GeTiN2 (R-3m)

This crystal was built from ZrTiN2 (R-3m; itself made from TiN by substitution) by replacing Zr by Ge.

We optimised the atoms and lattice with plane-wave PBEsol in GPAW, keeping the symmetry. For comparison we relaxed it with the machine-learned potential PET-OMat-S.

Computing times, on virtual CPUs of a shared server
Method | k-points | One run
PBEsol (GPAW) | 16×16×16 | 3.4 min on 8 CPUs
r2SCAN (VASP) | 16×16×16 | not given
PET-OMat-S | n/a | under 1 s on 1 CPU
One run is the wall time to compute the 4-atom cell from scratch, at fixed geometry with those k-points, plus any analysis of its bands, orbitals and charges, which differs between methods.

A machine-learned potential finds that this structure, once disturbed, distorts and gains at least 198 meV per atom. The density of states is a broadened average over interpolated bands, and can be 20% or more from the value at the Fermi level itself. The orbitals' densities at the program's own Fermi level add up to more than the PBEsol density of states. Two such values in three are over 10% too low, and some by half. The Fermi velocity is from interpolated bands, which at times puts it 10 to 20% too low.

Property | PBEsol | PET-OMat-S
Formation energy (eV/atom) | −0.612 | −0.501
Volume per atom (Å³) | 10.60 | 11.07
Bulk modulus (GPa) | n/a | 144
Density of states at E_F (states/eV per atom) | 0.16 | n/a
Highest phonon at Γ (cm⁻¹) | n/a | 478
Mean Fermi velocity (10⁵ m/s) | 3.1 | n/a

It has no band gap in PBEsol, and the states at the Fermi level are mainly Ti d.

At 0 K, local-orbital PBE in the program CP2K finds it unstable, with imaginary vibration at the zone centre (down to 180i cm⁻¹).

The crystal is trigonal (R-3m). Its primitive cell in extended XYZ format, in Å:
4
Lattice="1.5035 2.6041 0 -1.5035 2.6041 0 0 -1.7361 5.4173" pbc="T T T"
N 0 0 3.882
N 0 3.472 1.535
Ti 0 1.736 2.709
Ge 0 0 0